Relaxed structures: MnFeAs

In MnFeAs, one As atom in 9 (next to 6 Fe and 3 Mn) was replaced by P or Ge. All runs used one cell of 27 atoms, in which the atoms and the lattice relaxed.

MnFeAs (P-62m), spin-polarized, relaxed in PBEsol:
{"group": "P-62m", "cell": {"a": 6.203, "c": 3.354}, "sites": [["As", "1a", 0, 0, 0], ["As", "2d", "1/3", "2/3", 0.5], ["Fe", "3g", 0, 0.2566, 0.5], ["Mn", "3f", 0, 0.5965, 0]]}

P substituting for As (next to 6 Fe and 3 Mn) in MnFeAs (P-62m), 1 in 9, spin-polarized, relaxed in PBEsol:
{"group": "R3m", "cell": {"a": 10.685, "c": 10.024}, "sites": [["As", "3a", 0, 0, 0.3283], ["As", "3a", 0, 0, 0.6722], ["As", "18c", 0.0002, 0.3321, 0.4999], ["Fe", "9b", 0.084, 0.168, 0.5006], ["Fe", "9b", 0.0843, 0.1685, 0.1532], ["Fe", "9b", 0.0843, 0.1687, 0.8466], ["Mn", "9b", 0.1987, 0.3973, 0.3338], ["Mn", "9b", 0.1992, 0.3984, 0.668], ["Mn", "9b", 0.2006, 0.4013, 0.9979], ["P", "3a", 0, 0, 0.9999]]}

P substituting for As (next to 6 Fe and 3 Mn) in MnFeAs (P-62m), 1 in 9, spin-polarized, relaxed in r2SCAN:
{"group": "R3m", "cell": {"a": 11.03, "c": 9.899}, "sites": [["As", "3a", 0, 0, 0.3311], ["As", "3a", 0, 0, 0.6691], ["As", "18c", 0.0002, 0.3339, 0.5], ["Fe", "9b", 0.0851, 0.1701, 0.8425], ["Fe", "9b", 0.0851, 0.1701, 0.1577], ["Fe", "9b", 0.0867, 0.1734, 0.4999], ["Mn", "9b", 0.2009, 0.4017, 0.9993], ["Mn", "9b", 0.2009, 0.4019, 0.3335], ["Mn", "9b", 0.2031, 0.4061, 0.667], ["P", "3a", 0, 0, 0.9999]]}

Ge substituting for As (next to 6 Fe and 3 Mn) in MnFeAs (P-62m), 1 in 9, spin-polarized, relaxed in PBEsol:
{"group": "R3m", "cell": {"a": 10.863, "c": 9.862}, "sites": [["As", "3a", 0, 0, 0.3331], ["As", "3a", 0, 0, 0.6667], ["As", "18c", 0, 0.3334, 0.1666], ["Fe", "9b", 0.0866, 0.1731, 0.4997], ["Fe", "9b", 0.087, 0.1741, 0.8311], ["Fe", "9b", 0.0871, 0.1743, 0.1693], ["Ge", "3a", 0, 0, 0.0003], ["Mn", "9b", 0.1994, 0.3988, 0], ["Mn", "9b", 0.2001, 0.4002, 0.3335], ["Mn", "9b", 0.2003, 0.4007, 0.6665]]}

Ge substituting for As (next to 6 Fe and 3 Mn) in MnFeAs (P-62m), 1 in 9, spin-polarized, relaxed in r2SCAN:
{"group": "R3m", "cell": {"a": 11.063, "c": 9.948}, "sites": [["As", "3a", 0, 0, 0.333], ["As", "3a", 0, 0, 0.6671], ["As", "18c", 0.0001, 0.3334, 0.5], ["Fe", "9b", 0.087, 0.174, 0.5], ["Fe", "9b", 0.0876, 0.1752, 0.8308], ["Fe", "9b", 0.0876, 0.1753, 0.1694], ["Ge", "3a", 0, 0, 0.0001], ["Mn", "9b", 0.2002, 0.4004, 0.0001], ["Mn", "9b", 0.2007, 0.4014, 0.3334], ["Mn", "9b", 0.2013, 0.4026, 0.6664]]}
